Relaxed structures: MoSn3S4Se4

In MoSn3S4Se4, every Mo atom was replaced by Ti, Hf or W. Each began in the structure of MoSn3S4Se4, and the atoms and the lattice relaxed within its symmetry.

MoSn3S4Se4 (Pm), unstable to distortion according to a learned potential, relaxed in rev-vdW-DF2 (VASP):
{"group": "Pm", "cell": {"a": 6.623, "b": 3.664, "c": 11.947, "beta": 90.83}, "sites": [["Mo", "1a", 0.3244, 0, 0.5986], ["S", "1a", 0.023, 0, 0.507], ["S", "1a", 0.9962, 0, 0.9971], ["S", "1b", 0.4954, 0.5, 0.5061], ["S", "1b", 0.4982, 0.5, 0.9989], ["Se", "1a", 0.3378, 0, 0.2574], ["Se", "1a", 0.6237, 0, 0.7522], ["Se", "1b", 0.1958, 0.5, 0.7411], ["Se", "1b", 0.8412, 0.5, 0.2594], ["Sn", "1a", 0.6668, 0, 0.1231], ["Sn", "1b", 0.1673, 0.5, 0.1207], ["Sn", "1b", 0.8303, 0.5, 0.6383]]}

TiSn3S4Se4 (Pm), relaxed in rev-vdW-DF2 (VASP):
{"group": "Pm", "cell": {"a": 6.509, "b": 3.678, "c": 12.077, "beta": 90.12}, "sites": [["S", "1a", 0.0119, 0, 0.493], ["S", "1a", 0.9945, 0, 0.0015], ["S", "1b", 0.4976, 0.5, 0.9998], ["S", "1b", 0.4988, 0.5, 0.4961], ["Se", "1a", 0.3288, 0, 0.7429], ["Se", "1a", 0.6289, 0, 0.249], ["Se", "1b", 0.1987, 0.5, 0.2551], ["Se", "1b", 0.8318, 0.5, 0.7411], ["Sn", "1a", 0.6631, 0, 0.8763], ["Sn", "1b", 0.1622, 0.5, 0.8789], ["Sn", "1b", 0.8459, 0.5, 0.3655], ["Ti", "1a", 0.3378, 0, 0.4006]]}

HfSn3S4Se4 (Pm), relaxed in r2SCAN+rVV10 (VASP):
{"group": "Pm", "cell": {"a": 6.501, "b": 3.727, "c": 12.258, "beta": 90.42}, "sites": [["Hf", "1a", 0.3303, 0, 0.3913], ["S", "1a", 0.0011, 0, 0.9975], ["S", "1a", 0.9916, 0, 0.4934], ["S", "1b", 0.501, 0.5, 0.4959], ["S", "1b", 0.5021, 0.5, 0.9972], ["Se", "1a", 0.3312, 0, 0.7494], ["Se", "1a", 0.6551, 0, 0.2487], ["Se", "1b", 0.1828, 0.5, 0.2513], ["Se", "1b", 0.8321, 0.5, 0.7485], ["Sn", "1a", 0.6671, 0, 0.8787], ["Sn", "1b", 0.166, 0.5, 0.8796], ["Sn", "1b", 0.8395, 0.5, 0.3686]]}

HfSn3S4Se4 (Pm), relaxed in rev-vdW-DF2 (VASP):
{"group": "Pm", "cell": {"a": 6.556, "b": 3.731, "c": 12.134, "beta": 90.38}, "sites": [["Hf", "1a", 0.3333, 0, 0.3972], ["S", "1a", 0.9949, 0, 0.4952], ["S", "1a", 0.9981, 0, 0.0007], ["S", "1b", 0.5003, 0.5, 0.9996], ["S", "1b", 0.5038, 0.5, 0.5003], ["Se", "1a", 0.329, 0, 0.7457], ["Se", "1a", 0.6456, 0, 0.2455], ["Se", "1b", 0.1904, 0.5, 0.2496], ["Se", "1b", 0.8315, 0.5, 0.7442], ["Sn", "1a", 0.6652, 0, 0.8777], ["Sn", "1b", 0.1636, 0.5, 0.8796], ["Sn", "1b", 0.8442, 0.5, 0.3648]]}

WSn3S4Se4 (Pm), unstable to distortion according to a learned potential, relaxed in rev-vdW-DF2 (VASP):
{"group": "Pm", "cell": {"a": 6.65, "b": 3.662, "c": 11.971, "beta": 90.63}, "sites": [["S", "1a", 0.0389, 0, 0.5047], ["S", "1a", 0.9929, 0, 0.997], ["S", "1b", 0.4916, 0.5, 0.5077], ["S", "1b", 0.494, 0.5, 0.9983], ["Se", "1a", 0.3333, 0, 0.2562], ["Se", "1a", 0.6292, 0, 0.7519], ["Se", "1b", 0.1948, 0.5, 0.7442], ["Se", "1b", 0.8357, 0.5, 0.2578], ["Sn", "1a", 0.6622, 0, 0.122], ["Sn", "1b", 0.1627, 0.5, 0.1202], ["Sn", "1b", 0.8347, 0.5, 0.6346], ["W", "1a", 0.3298, 0, 0.6054]]}
